In2Al3As2P3 (Cm)

This crystal was derived from In2Al3P5 (Imm2; itself made from AlP by substitution) by replacing 40% of the P by As in an ordered pattern.

How was it computed?
We optimised the atoms and lattice with plane-wave PBEsol, keeping the symmetry. We then ran the hybrid HSEsol and r2SCAN on the result. For comparison we relaxed it with the machine-learned potential MACE-MPA-0.

Computing times, on virtual CPUs of a shared Intel Xeon (Granite Rapids) server
Method | k-points | One run
PBEsol | 7×7×7 | 3.7 min on 2 CPUs
r2SCAN | 7×7×7 | 8.4 min on 1 CPU
HSEsol | 4×4×4 | 32 min on 2 CPUs
MACE-MPA-0 | n/a | under 1 s on 1 CPU
One run is the wall time to compute the 10-atom cell from scratch, at fixed geometry with those k-points, plus any analysis of its bands, orbitals and charges, which differs between methods.

The formation energy's elemental references include orthorhombic P.

What does the calculation predict?
Property | Method and value
Band gap (eV) | PBEsol gives 0.97, HSEsol gives 1.61, r2SCAN gives 1.37
Formation energy (eV/atom) | PBEsol gives −0.381, MACE-MPA-0 gives −0.422
Volume per atom (Å³) | PBEsol gives 23.22, MACE-MPA-0 gives 23.84
Bulk modulus (GPa) | MACE-MPA-0 gives 78
Harmonic-mean electron mass (m_e) | PBEsol gives 0.335
Harmonic-mean hole mass (m_e) | PBEsol gives 0.38

In PBEsol the gap is direct; the valence edge is mainly As p and P p.

What is known of its stability?
At 0 K, MACE-MPA-0 finds no imaginary vibration in a supercell of 80 atoms.

Where are the atoms?
The crystal is monoclinic (Cm). Its primitive cell in extended XYZ format, in Å:
10
Lattice="0 0 4.0321 -5.6974 -0.002 0 -2.8523 -10.109 -2.0161" pbc="T T T"
Al -5.739 -8.273 0
Al -2.877 -10.047 2.016
Al -2.785 -1.915 2.016
P -7.049 -8.229 2.016
P -4.208 -10.106 0
P -1.542 -3.919 2.016
As -4.188 -1.859 0
As -4.413 -6.221 0
In -5.727 -3.971 0
In -2.799 -6.123 2.016

In has 2 As at 2.58 to 2.61 and 2 P at 2.52 to 2.55 Å.